Relaxed structures: BaSrIn2O5

One point defect at a time was put into BaSrIn2O5: Ba-on-Sr antisite; In vacancy (4-fold site); In vacancy (6-fold site). The perfect cell has 36 atoms. Its lattice was held, and the atoms relaxed.

A neutral Ba-on-Sr antisite in BaSrIn2O5 (Cc), 36-atom cell, relaxed in PBE:
36
Lattice="-2.0427 -6.1748 5.619 2.0427 -6.1748 -5.619 6.7043 3.0874 5.5161" pbc="T T T"
In 1.559 -5.045 -4.195
O 4.726 -6.159 -1.659
In 0.522 -7.357 -1.328
O 2.383 -8.194 -1.237
Ba 2.695 -4.514 -0.745
Ba 6.115 -4.732 0.461
O -0.08 -6.931 0.675
O -0.096 -0.811 0.666
O 3.66 -6.255 1.2
O 4.04 -3.041 1.294
In -0.485 -5.027 1.526
O 1.337 -10.304 1.584
O 1.33 -4.101 1.652
Sr 1.746 -7.887 2.118
Sr 1.738 -1.701 2.147
In 3.341 -4.63 2.61
Ba 5.081 -1.428 3.249
O 5.592 1.205 3.224
Ba 5.084 -7.615 3.251
O 5.537 -5.01 3.281
O 7.515 -2.396 3.254
O -1.137 -5.351 3.521
O 2.599 -6.112 3.969
O 3.033 -9.276 4.069
O 3.022 -3.105 4.092
O 0.348 -8.16 4.319
In -1.496 -7.291 4.288
Sr 0.733 -4.449 4.929
In 2.316 -7.707 5.401
In 2.347 -1.546 5.425
O 4.551 -7.359 6.011
Ba 4.089 -4.744 6.054
O 4.554 -1.187 6.085
O 1.581 -6.217 6.766
O 1.985 -3.084 6.872
In 1.32 -4.635 8.213

A neutral In vacancy (4-fold site) in BaSrIn2O5 (Cc), 36-atom cell, spin-polarized, relaxed in PBE:
35
Lattice="-2.0427 -6.1748 5.619 2.0427 -6.1748 -5.619 6.7043 3.0874 5.5161" pbc="T T T"
O 4.637 -6.099 -1.723
O 2.366 -8.079 -1.292
In 0.482 -7.289 -1.105
O 0.467 -5.199 -0.938
Sr 2.77 -4.512 -0.737
Ba 6.275 -4.601 0.514
O -0.041 -1.01 0.5
O -0.204 -7.251 0.908
O 3.596 -6.204 1.116
In -0.407 -5.115 1.211
O 3.894 -3.111 1.172
O 1.788 -10.286 1.367
O 1.278 -4.105 1.903
Sr 1.799 -7.895 2.101
Sr 1.623 -1.628 2.092
In 3.336 -4.625 2.571
Ba 5.232 -7.568 3.217
O 5.6 -4.894 3.245
Ba 5.163 -1.466 3.163
O -1.098 -5.443 3.319
O 2.648 -6.129 3.905
O 3.17 -9.256 4.049
O 3.054 -3.073 4.067
O 0.414 -8.301 4.212
In -1.432 -7.339 4.175
Sr 0.713 -4.393 4.651
In 2.235 -7.746 5.299
In 2.382 -1.469 5.368
Ba 4.048 -4.812 6.027
O 4.438 -1.164 6.203
O 4.122 -7.431 6.273
O 1.574 -6.205 6.675
O 1.948 -3.045 6.81
In 1.442 -4.645 8.243
O 3.557 -5 8.715

A neutral In vacancy (6-fold site) in BaSrIn2O5 (Cc), 36-atom cell, spin-polarized, relaxed in PBE:
35
Lattice="-2.0427 -6.1748 5.619 2.0427 -6.1748 -5.619 6.7043 3.0874 5.5161" pbc="T T T"
O 0.894 -5.416 -2.117
O 4.625 -6.221 -1.584
O 2.35 -8.218 -1.258
In 0.486 -7.344 -1.283
O 2.474 -2.136 -1.297
Sr 2.79 -4.522 -0.735
Ba 6.174 -4.766 0.21
O -0.119 -6.943 0.708
O -0.076 -0.771 0.687
O 3.615 -6.211 1.146
O 3.539 -0.187 1.09
O 0.961 -10.037 1.151
O 4.134 -3.155 1.242
In 8.14 -1.974 1.391
In -0.399 -5.015 1.515
O 1.426 -4.08 1.492
Sr 1.77 -8.013 2.106
Sr 1.693 -1.678 2.18
In 3.375 -4.629 2.613
O 5.549 -5.033 3.246
Ba 5.051 -1.302 3.223
Ba 5.15 -7.639 3.251
O 5.827 1.132 3.321
O -1.04 -5.367 3.512
O 2.588 -6.093 3.946
O 3.058 -9.181 4.087
O 3.049 -3.095 4.077
In -1.33 -7.286 4.349
Sr 0.648 -4.453 5.162
In 2.304 -7.726 5.392
In 2.315 -1.553 5.42
O 4.411 -7.365 6.101
O 4.573 -1.206 6.125
Ba 3.998 -4.715 6.259
O 1.973 -2.975 6.862
